Orthorhombic Ga5Sn from first principles

Ga5Sn was built from In5Sn (Cmmm) by replacing In by Ga.

Structure relaxed by r2SCAN in a DFT program. Relaxed separately: the hybrid HSE06, PBEsol and the machine-learned potential PET-OMAD-S.

Computing times, on virtual CPUs of a shared Intel Xeon server
Method | k-points | One run
r2SCAN | 10×10×9 | 2.9 min on 1 CPU
PBEsol | 10×10×9 | 1.9 min on 1 CPU
r2SCAN (second run) | 10×10×9 | 3.2 min on 4 CPUs
HSE06 | 8×8×7 | 93 s on 8 CPUs
PET-OMAD-S | n/a | 1 s on 1 CPU
One run is the wall time to compute the 6-atom cell from scratch, at fixed geometry with those k-points, plus any analysis of its bands, orbitals and charges, which differs between methods.

A machine-learned potential finds that this structure, once disturbed, distorts and gains at least 7 meV per atom. HSE06 tends to make a metal's bands too wide and its moments too large, so a GGA is often nearer to measurement. The density of states is a broadened average over interpolated bands, and can be 20% or more from the value at the Fermi level itself.

Property | r2SCAN | HSE06 | PBEsol | PET-OMAD-S
Formation energy (eV/atom) | 0.176 | 0.084 | 0.029 | 0.040
Volume per atom (Å³) | 19.63 | 20.11 | 19.36 | 19.35
Bulk modulus (GPa) | n/a | n/a | n/a | 52
Density of states at E_F (states/eV per atom) | 0.42 | 0.29 | 0.43 | n/a
Highest phonon at Γ (cm⁻¹) | 141 | 134 | 147 | 136

It has no band gap in r2SCAN, and the states at the Fermi level are mainly Ga p and Ga s. It has none in HSE06 either.

At 0 K, r2SCAN finds it unstable, with imaginary vibration at the zone centre (down to 50i cm⁻¹). In r2SCAN it is unstable against its elements.

The crystal is orthorhombic (Cmmm). Its primitive cell in POSCAR format:
Ga5Sn
1.0
2.1485 -6.279 0
2.1485 6.279 0
0 0 4.3655
Ga Sn
5 1
Direct
0 0 0
0.6754 0.3246 0
0.3246 0.6754 0
0.8266 0.1734 0.5
0.1734 0.8266 0.5
0.5 0.5 0.5